Relaxed structures: MoNi2Al

Shear strain was applied to MoNi2Al between [110] and [001]. The strain is the decrease of the right angle between them, in hundredths of a radian. Only the atoms relaxed in the strained cells.

MoNi2Al (P4/mmm), relaxed in r2SCAN (our DFT code):
{"group": "P4/mmm", "cell": {"a": 2.674, "c": 6.858}, "sites": [["Al", "1d", 0.5, 0.5, 0.5], ["Mo", "1c", 0.5, 0.5, 0], ["Ni", "2g", 0, 0, 0.2716]]}

MoNi2Al (P4/mmm), +1.5% shear strain between [110] and [001], relaxed in r2SCAN (our DFT code):
{"group": "C2/m", "cell": {"a": 3.782, "b": 3.782, "c": 6.858, "beta": 90.86}, "sites": [["Al", "2d", 0, 0.5, 0.5], ["Mo", "2b", 0, 0.5, 0], ["Ni", "4i", 0.0002, 0, 0.7284]]}

MoNi2Al (P4/mmm), +1.5% shear strain between [110] and [001], relaxed in PBEsol (our DFT code):
{"group": "C2/m", "cell": {"a": 3.772, "b": 3.772, "c": 6.843, "beta": 90.86}, "sites": [["Al", "2d", 0, 0.5, 0.5], ["Mo", "2b", 0, 0.5, 0], ["Ni", "4i", 0.0003, 0, 0.2693]]}

MoNi2Al (P4/mmm), +1.5% shear strain between [110] and [001], relaxed in SCAN+rVV10 (VASP):
{"group": "C2/m", "cell": {"a": 3.774, "b": 3.774, "c": 6.774, "beta": 90.86}, "sites": [["Al", "2d", 0, 0.5, 0.5], ["Mo", "2b", 0, 0.5, 0], ["Ni", "4i", 0.0017, 0, 0.7269]]}

MoNi2Al (P4/mmm), +1.5% shear strain between [110] and [001], relaxed in HSE06 (our DFT code):
{"group": "C2/m", "cell": {"a": 3.752, "b": 3.752, "c": 6.909, "beta": 90.86}, "sites": [["Al", "2d", 0, 0.5, 0.5], ["Mo", "2b", 0, 0.5, 0], ["Ni", "4i", 0.0005, 0, 0.7264]]}

MoNi2Al (P4/mmm), +3% shear strain between [110] and [001], relaxed in r2SCAN (our DFT code):
{"group": "C2/m", "cell": {"a": 3.783, "b": 3.782, "c": 6.859, "beta": 91.72}, "sites": [["Al", "2d", 0, 0.5, 0.5], ["Mo", "2b", 0, 0.5, 0], ["Ni", "4i", 0.0004, 0, 0.7284]]}

MoNi2Al (P4/mmm), +3% shear strain between [110] and [001], relaxed in PBEsol (our DFT code):
{"group": "C2/m", "cell": {"a": 3.772, "b": 3.772, "c": 6.843, "beta": 91.72}, "sites": [["Al", "2d", 0, 0.5, 0.5], ["Mo", "2b", 0, 0.5, 0], ["Ni", "4i", 0.0006, 0, 0.2693]]}

MoNi2Al (P4/mmm), +3% shear strain between [110] and [001], relaxed in SCAN+rVV10 (VASP):
{"group": "C2/m", "cell": {"a": 3.774, "b": 3.774, "c": 6.774, "beta": 91.72}, "sites": [["Al", "2d", 0, 0.5, 0.5], ["Mo", "2b", 0, 0.5, 0], ["Ni", "4i", 0.0023, 0, 0.7262]]}

MoNi2Al (P4/mmm), +3% shear strain between [110] and [001], relaxed in HSE06 (our DFT code):
{"group": "C2/m", "cell": {"a": 3.752, "b": 3.752, "c": 6.909, "beta": 91.72}, "sites": [["Al", "2d", 0, 0.5, 0.5], ["Mo", "2b", 0, 0.5, 0], ["Ni", "4i", 0.001, 0, 0.7263]]}

MoNi2Al (P4/mmm), +4.5% shear strain between [110] and [001], relaxed in r2SCAN (our DFT code):
{"group": "C2/m", "cell": {"a": 3.783, "b": 3.782, "c": 6.86, "beta": 92.58}, "sites": [["Al", "2d", 0, 0.5, 0.5], ["Mo", "2b", 0, 0.5, 0], ["Ni", "4i", 0.0007, 0, 0.7283]]}

MoNi2Al (P4/mmm), +4.5% shear strain between [110] and [001], relaxed in PBEsol (our DFT code):
{"group": "C2/m", "cell": {"a": 3.773, "b": 3.772, "c": 6.844, "beta": 92.58}, "sites": [["Al", "2d", 0, 0.5, 0.5], ["Mo", "2b", 0, 0.5, 0], ["Ni", "4i", 0.0009, 0, 0.2693]]}

MoNi2Al (P4/mmm), +4.5% shear strain between [110] and [001], relaxed in SCAN+rVV10 (VASP):
{"group": "C2/m", "cell": {"a": 3.775, "b": 3.774, "c": 6.775, "beta": 92.58}, "sites": [["Al", "2d", 0, 0.5, 0.5], ["Mo", "2b", 0, 0.5, 0], ["Ni", "4i", 0.0031, 0, 0.7252]]}

MoNi2Al (P4/mmm), +4.5% shear strain between [110] and [001], relaxed in HSE06 (our DFT code):
{"group": "C2/m", "cell": {"a": 3.753, "b": 3.752, "c": 6.91, "beta": 92.58}, "sites": [["Al", "2d", 0, 0.5, 0.5], ["Mo", "2b", 0, 0.5, 0], ["Ni", "4i", 0.0015, 0, 0.7263]]}
